Relaxed structures: CdHg4Te5

In CdHg4Te5, every Te atom was replaced by S or Se. Each began in the structure of CdHg4Te5, and the atoms and the lattice relaxed within its symmetry.

CdHg4Se5 (R3m), relaxed in PBEsol (VASP):
{"group": "R3m", "cell": {"a": 4.34, "c": 53.087}, "sites": [["Cd", "3a", 0, 0, 0.9998], ["Hg", "3a", 0, 0, 0.2001], ["Hg", "3a", 0, 0, 0.3997], ["Hg", "3a", 0, 0, 0.6004], ["Hg", "3a", 0, 0, 0.7999], ["Se", "3a", 0, 0, 0.0497], ["Se", "3a", 0, 0, 0.2502], ["Se", "3a", 0, 0, 0.4498], ["Se", "3a", 0, 0, 0.6506], ["Se", "3a", 0, 0, 0.85]]}
